Relaxed structures: TiTaCN

One point defect at a time was put into TiTaCN: C vacancy; B interstitial. The perfect cell has 28 atoms. Its lattice was held, and the atoms relaxed.

A neutral C vacancy in TiTaCN (R3m), 28-atom cell, relaxed in r2SCAN (VASP):
{"group": "R3", "cell": {"a": 8.163, "c": 15.2}, "sites": [["C", "9b", 0.0513, 0.2411, 0.5259], ["C", "9b", 0.1428, 0.7167, 0.8588], ["N", "3a", 0, 0, 0.3569], ["N", "9b", 0.0459, 0.2361, 0.022], ["N", "9b", 0.1424, 0.716, 0.355], ["Ta", "3a", 0, 0, 0.1104], ["Ta", "9b", 0.0465, 0.2402, 0.7727], ["Ta", "9b", 0.1443, 0.7163, 0.1111], ["Ti", "3a", 0, 0, 0.6024], ["Ti", "9b", 0.0458, 0.2378, 0.2689], ["Ti", "9b", 0.13, 0.7154, 0.6093]]}

A neutral C vacancy in TiTaCN (R3m), 28-atom cell, relaxed in PBEsol (VASP):
{"group": "R3", "cell": {"a": 8.114, "c": 15.07}, "sites": [["C", "9b", 0.0511, 0.2411, 0.3834], ["C", "9b", 0.1429, 0.7169, 0.7163], ["N", "3a", 0, 0, 0.2135], ["N", "9b", 0.0464, 0.2363, 0.8784], ["N", "9b", 0.1431, 0.7162, 0.2122], ["Ta", "3a", 0, 0, 0.9669], ["Ta", "9b", 0.0469, 0.2426, 0.6288], ["Ta", "9b", 0.1437, 0.7155, 0.9677], ["Ti", "3a", 0, 0, 0.4606], ["Ti", "9b", 0.046, 0.2377, 0.1267], ["Ti", "9b", 0.1296, 0.7151, 0.4673]]}

A neutral B interstitial in TiTaCN (R3m), 28-atom cell, relaxed in r2SCAN (VASP):
{"group": "R3", "cell": {"a": 8.163, "c": 15.2}, "sites": [["B", "3a", 0, 0, 0.8022], ["C", "3a", 0, 0, 0.1484], ["C", "9b", 0.0434, 0.2161, 0.8158], ["C", "9b", 0.1417, 0.7134, 0.1468], ["N", "3a", 0, 0, 0.6367], ["N", "9b", 0.0423, 0.2364, 0.309], ["N", "9b", 0.1378, 0.7122, 0.6478], ["Ta", "3a", 0, 0, 0.3976], ["Ta", "9b", 0.0433, 0.2397, 0.0692], ["Ta", "9b", 0.132, 0.7193, 0.3902], ["Ti", "3a", 0, 0, 0.9305], ["Ti", "9b", 0.0434, 0.2323, 0.5546], ["Ti", "9b", 0.1457, 0.7138, 0.8912]]}

A neutral B interstitial in TiTaCN (R3m), 28-atom cell, relaxed in PBEsol (VASP):
{"group": "R3", "cell": {"a": 8.114, "c": 15.07}, "sites": [["B", "3a", 0, 0, 0.9442], ["C", "3a", 0, 0, 0.2916], ["C", "9b", 0.0436, 0.2162, 0.9589], ["C", "9b", 0.1425, 0.7138, 0.2901], ["N", "3a", 0, 0, 0.7796], ["N", "9b", 0.0413, 0.2354, 0.4513], ["N", "9b", 0.1383, 0.712, 0.7902], ["Ta", "3a", 0, 0, 0.54], ["Ta", "9b", 0.0433, 0.2397, 0.2115], ["Ta", "9b", 0.1325, 0.7198, 0.5323], ["Ti", "3a", 0, 0, 0.0728], ["Ti", "9b", 0.0443, 0.2333, 0.6988], ["Ti", "9b", 0.1448, 0.7133, 0.0348]]}
